BaSrZnLaTe4 (P2/m)

BaSrZnLaTe4 was derived from Ba2CaLaTe4 (P2/m) by replacing 50% of the Ba by Sr in an ordered pattern, then replacing Ca by Zn.

Method
The geometry is from r2SCAN (our DFT code, 500 eV cutoff) under symmetry constraints. Values from the hybrid HSE06 (our DFT code), PBEsol (our DFT code) and the machine-learned potential PET-OMat-S follow a separate relaxation.

Computing times, on virtual CPUs of a shared AMD EPYC server
Method | k-points | One run
r2SCAN (our DFT code) | 5×9×5 | 1.9 min on 1 CPU
PBEsol (our DFT code) | 5×9×5 | 69 s on 1 CPU
MS0 (VASP) | 5×9×5 | not given
HISS (our DFT code) | 4×7×4 | 64 s on 6 CPUs
HSE06 (our DFT code) | 4×7×4 | 67 s on 6 CPUs
PET-OMat-S | n/a | under 1 s on 1 CPU
One run is the wall time to compute the 8-atom cell from scratch, at fixed geometry with those k-points, plus any analysis of its bands, orbitals and charges, which differs between methods.

HSE06 tends to make a metal's bands too wide and its moments too large, so a GGA is often nearer to measurement. The density of states is a broadened average over interpolated bands, and can be 20% or more from the value at the Fermi level itself.

Structure
The crystal is monoclinic (P2/m). Its primitive cell in POSCAR format:
BaSrZnLaTe4
1.0
8.1425 0 0.0441
0 4.6284 0
-2.6795 0 7.5497
Zn Te Sr Ba La
1 4 1 1 1
Direct
0 0.5 0.5
0.2275 0 0.7152
0.7725 0 0.2848
0.2416 0.5 0.2709
0.7584 0.5 0.7291
0 0 0
0.5 0.5 0
0.5 0 0.5

Properties
Property | r2SCAN | HSE06 | PBEsol | PET-OMat-S
Formation energy (eV/atom) | −1.467 | −1.436 | −1.228 | −1.261
Volume per atom (Å³) | 35.63 | 35.31 | 33.63 | 36.00
Bulk modulus (GPa) | 32 | 29 | 37 | 30
Density of states at E_F (states/eV per atom) | 0.55 | 0.47 | 0.55 | n/a
Shear modulus (GPa) | 16 | 13 | 17 | 14
Debye temperature from elasticity (K) | 171 | 157 | 176 | 161

It has no band gap in r2SCAN. It has none in HISS or HSE06 either. r2SCAN+D4+SOC in our DFT code has no result, as its dispersion term jumps near this geometry.

Stability
At 0 K, PET-OMat-S finds a vibration that is very soft or unstable.